Relaxed structures: Li2NbBiO6

In Li2NbBiO6, one Li atom in 14 (site 1 of 2) was replaced by Zn or Pb. All runs used one cell of 70 atoms, in which the atoms and the lattice relaxed.

Li2NbBiO6 (R3), relaxed in PBEsol:
{"group": "R3", "cell": {"a": 5.345, "c": 14.315}, "sites": [["Bi", "3a", 0, 0, 0.8568], ["Li", "3a", 0, 0, 0.3534], ["Li", "3a", 0, 0, 0.6383], ["Nb", "3a", 0, 0, 0.1443], ["O", "9b", 0.0098, 0.3796, 0.4217], ["O", "9b", 0.0505, 0.6728, 0.914]]}

Pb substituting for Li (site 1 of 2) in Li2NbBiO6 (R3), 1 in 14, relaxed in PBEsol:
{"group": "R3", "cell": {"a": 14.287, "c": 14.348}, "sites": [["Bi", "3a", 0, 0, 0.8907], ["Bi", "9b", 0.0453, 0.2452, 0.5182], ["Bi", "9b", 0.1457, 0.7149, 0.8553], ["Li", "3a", 0, 0, 0.3522], ["Li", "9b", 0.0511, 0.2362, 0.2955], ["Li", "9b", 0.0545, 0.256, 0.0159], ["Li", "9b", 0.1328, 0.7223, 0.3568], ["Li", "9b", 0.1362, 0.7127, 0.6412], ["Nb", "3a", 0, 0, 0.1432], ["Nb", "9b", 0.0539, 0.2352, 0.8138], ["Nb", "9b", 0.1418, 0.7147, 0.1464], ["O", "9b", 0.0155, 0.3391, 0.4223], ["O", "9b", 0.0228, 0.6801, 0.2476], ["O", "9b", 0.0297, 0.5545, 0.4196], ["O", "9b", 0.0398, 0.918, 0.245], ["O", "9b", 0.0405, 0.5838, 0.7538], ["O", "9b", 0.045, 0.8849, 0.5842], ["O", "9b", 0.0663, 0.5744, 0.0903], ["O", "9b", 0.079, 0.9011, 0.915], ["O", "9b", 0.1283, 0.0305, 0.7569], ["O", "9b", 0.1331, 0.3762, 0.9083], ["O", "9b", 0.1332, 0.3954, 0.5795], ["O", "9b", 0.1361, 0.0684, 0.0818], ["O", "9b", 0.1582, 0.0511, 0.4262], ["O", "9b", 0.1665, 0.3933, 0.2483], ["Pb", "3a", 0, 0, 0.6483]]}
